Relaxed structures: CdCl2

In a sheet of CdCl2, one Cl atom in 24 was replaced by S, Se or Br. All runs used one cell of 36 atoms, in which the atoms and the in-plane lattice relaxed.

S substituting for Cl in a sheet of CdCl2, 1 in 24, spin-polarized, relaxed in r2SCAN (VASP):
36
Lattice="0 13.3877 0 -11.5941 -6.6938 0 0 0 15.8968" pbc="T T F"
Cl -9.643 -1.06 6.494
Cl -5.797 -1.116 6.521
Cl -7.729 2.231 6.508
Cl -3.922 2.22 6.494
Cl -9.623 5.535 6.494
Cl -5.797 5.578 6.521
Cl -1.951 5.634 6.494
Cl -7.672 8.913 6.494
Cl -3.865 8.925 6.508
Cl 0 8.925 6.521
Cl -1.971 12.228 6.494
S 0 2.231 6.684
Cd -9.615 -3.32 7.903
Cd -1.979 3.374 7.903
Cd 0 13.333 7.903
Cd -7.722 0.014 7.955
Cd -3.865 0 7.951
Cd -9.654 3.334 7.955
Cd -5.813 3.347 7.955
Cd -7.729 6.694 7.951
Cd -3.872 6.708 7.955
Cd 0 6.694 7.951
Cd -5.781 10.04 7.955
Cd -1.941 10.027 7.955
Cl -7.738 -2.236 9.373
Cl -9.66 1.118 9.397
Cl -5.8 1.116 9.397
Cl -1.942 1.11 9.373
Cl -7.728 4.46 9.397
Cl -3.856 4.458 9.373
Cl 0 4.474 9.373
Cl -9.652 7.804 9.373
Cl -5.794 7.81 9.397
Cl -1.934 7.812 9.397
Cl -3.866 11.154 9.397
Cl 0 11.167 9.373

S substituting for Cl in a sheet of CdCl2, 1 in 24, spin-polarized, relaxed in PBEsol (Quantum ESPRESSO):
36
Lattice="0 13.2932 0 -11.5122 -6.6466 0 0 0 15.8968" pbc="T T F"
Cl -9.581 -1.056 6.508
Cl -5.761 -1.111 6.527
Cl -7.675 2.216 6.51
Cl -3.888 2.2 6.508
Cl -9.555 5.503 6.508
Cl -5.751 5.536 6.527
Cl -1.931 5.59 6.508
Cl -7.624 8.847 6.508
Cl -3.837 8.862 6.51
Cl 0 8.868 6.527
Cl -1.957 12.149 6.508
S 0 2.216 6.729
Cd -9.56 -3.304 7.918
Cd -7.673 0.013 7.945
Cd -3.843 -0.003 7.948
Cd -9.583 3.315 7.945
Cd -5.769 3.319 7.945
Cd -1.953 3.343 7.918
Cd -7.669 6.644 7.948
Cd -3.84 6.66 7.945
Cd 0 6.653 7.948
Cd -5.744 9.965 7.945
Cd -1.929 9.961 7.945
Cd 0 13.254 7.918
Cl -7.693 -2.226 9.354
Cl -9.592 1.117 9.38
Cl -5.765 1.104 9.38
Cl -1.943 1.094 9.384
Cl -7.667 4.425 9.38
Cl -3.819 4.421 9.354
Cl 0 4.459 9.384
Cl -9.569 7.74 9.384
Cl -5.747 7.751 9.38
Cl -1.92 7.764 9.38
Cl -3.845 11.071 9.38
Cl 0 11.098 9.354

Se substituting for Cl in a sheet of CdCl2, 1 in 24, spin-polarized, relaxed in r2SCAN (VASP):
36
Lattice="0 13.4148 0 -11.6176 -6.7074 0 0 0 15.8968" pbc="T T F"
Cl -5.81 -1.119 6.54
Cl -9.647 -1.03 6.497
Cl -7.745 2.236 6.531
Cl -3.966 2.221 6.497
Se 0 2.236 6.506
Cl -9.622 5.516 6.497
Cl -5.807 5.589 6.54
Cl -1.97 5.677 6.497
Cl -7.652 8.929 6.497
Cl -3.873 8.943 6.531
Cl 0 8.945 6.54
Cl -1.995 12.224 6.497
Cd -9.612 -3.314 7.871
Cd -2.006 3.394 7.871
Cd 0 13.335 7.871
Cd -7.731 0.019 7.977
Cd -3.874 -0.001 7.956
Cd -9.671 3.332 7.977
Cd -5.833 3.356 7.977
Cd -7.744 6.707 7.956
Cd -3.886 6.727 7.977
Cd 0 6.709 7.956
Cd -1.946 10.039 7.977
Cd -5.785 10.063 7.977
Cl -9.684 -5.588 9.337
Cl -1.934 1.119 9.337
Cl 0 4.469 9.337
Cl -7.758 -2.243 9.378
Cl -3.872 -2.233 9.414
Cl -9.684 1.116 9.414
Cl -5.806 1.117 9.414
Cl -7.745 4.474 9.414
Cl -3.86 4.464 9.378
Cl -5.811 7.824 9.414
Cl -1.934 7.824 9.414
Cl 0 11.194 9.378

Se substituting for Cl in a sheet of CdCl2, 1 in 24, spin-polarized, relaxed in PBEsol (Quantum ESPRESSO):
36
Lattice="0 13.3187 0 -11.5344 -6.6594 0 0 0 15.8968" pbc="T T F"
Cl -5.771 -1.112 6.546
Cl -9.584 -1.027 6.511
Cl -7.69 2.22 6.53
Cl -3.93 2.202 6.511
Cl -9.554 5.484 6.511
Cl -5.763 5.547 6.546
Cl -1.95 5.632 6.511
Cl -7.604 8.862 6.511
Cl -3.845 8.879 6.53
Cl 0 8.884 6.546
Cl -1.98 12.144 6.511
Se 0 2.22 6.554
Cd -9.551 -3.294 7.889
Cd -1.984 3.365 7.889
Cd 0 13.248 7.889
Cd -7.68 0.02 7.966
Cd -3.849 -0.003 7.954
Cd -9.6 3.312 7.966
Cd -5.789 3.328 7.966
Cd -7.685 6.657 7.954
Cd -3.854 6.679 7.966
Cd 0 6.665 7.954
Cd -5.745 9.988 7.966
Cd -1.935 9.971 7.966
Cl -1.932 1.104 9.348
Cl 0 4.451 9.348
Cl -9.602 7.763 9.348
Cl -7.708 -2.23 9.36
Cl -3.849 -2.221 9.396
Cl -9.613 1.114 9.396
Cl -5.771 1.107 9.396
Cl -7.685 4.438 9.396
Cl -3.827 4.429 9.36
Cl -5.764 7.766 9.396
Cl -1.922 7.774 9.396
Cl 0 11.12 9.36

Br substituting for Cl in a sheet of CdCl2, 1 in 24, relaxed in r2SCAN (VASP):
36
Lattice="0 13.3574 0 -11.5679 -6.6787 0 0 0 15.8968" pbc="T T F"
Br 0 2.226 6.285
Cl -9.627 -1.084 6.507
Cl -5.785 -1.114 6.525
Cl -7.712 2.226 6.528
Cl -3.888 2.223 6.507
Cl -9.621 5.54 6.507
Cl -5.783 5.565 6.525
Cl -1.941 5.595 6.507
Cl -7.68 8.901 6.507
Cl -3.856 8.905 6.528
Cl 0 8.907 6.525
Cl -1.947 12.219 6.507
Cd -9.627 -3.332 7.917
Cd -1.941 3.347 7.917
Cd 0 13.343 7.917
Cd -7.707 0.005 7.971
Cd -3.857 -0.001 7.956
Cd -9.638 3.333 7.971
Cd -5.79 3.341 7.971
Cd -7.711 6.678 7.956
Cd -3.861 6.683 7.971
Cd 0 6.68 7.956
Cd -5.778 10.02 7.971
Cd -1.93 10.012 7.971
Cl -9.652 -5.559 9.364
Cl -7.721 -2.232 9.395
Cl -3.855 -2.222 9.41
Cl -9.643 1.11 9.41
Cl -5.78 1.112 9.41
Cl -1.916 1.12 9.364
Cl -3.847 4.447 9.395
Cl 0 4.439 9.364
Cl -7.713 4.457 9.41
Cl -5.788 7.791 9.41
Cl -1.925 7.789 9.41
Cl 0 11.142 9.395

Br substituting for Cl in a sheet of CdCl2, 1 in 24, relaxed in PBEsol (Quantum ESPRESSO):
36
Lattice="0 13.2656 0 -11.4883 -6.6328 0 0 0 15.8968" pbc="T T F"
Br 0 2.211 6.31
Cl -9.563 -1.08 6.52
Cl -5.745 -1.106 6.533
Cl -7.659 2.211 6.534
Cl -3.857 2.207 6.52
Cl -9.556 5.505 6.52
Cl -5.743 5.527 6.533
Cl -1.925 5.553 6.52
Cl -7.631 8.84 6.52
Cl -3.829 8.844 6.534
Cl 0 8.845 6.533
Cl -1.932 12.138 6.52
Cd -9.562 -3.31 7.927
Cd -1.926 3.323 7.927
Cd 0 13.252 7.927
Cd -7.655 0.004 7.966
Cd -3.83 0 7.956
Cd -9.572 3.311 7.966
Cd -5.75 3.318 7.966
Cd -7.658 6.632 7.956
Cd -3.834 6.637 7.966
Cd 0 6.634 7.956
Cd -1.916 9.943 7.966
Cd -5.738 9.951 7.966
Cl -9.583 -5.522 9.36
Cl -7.666 -2.215 9.382
Cl -3.829 -2.208 9.395
Cl -9.576 1.104 9.395
Cl -5.741 1.104 9.395
Cl -1.905 1.111 9.36
Cl -7.659 4.425 9.395
Cl -3.822 4.418 9.382
Cl 0 4.411 9.36
Cl -5.747 7.737 9.395
Cl -1.912 7.736 9.395
Cl 0 11.063 9.382
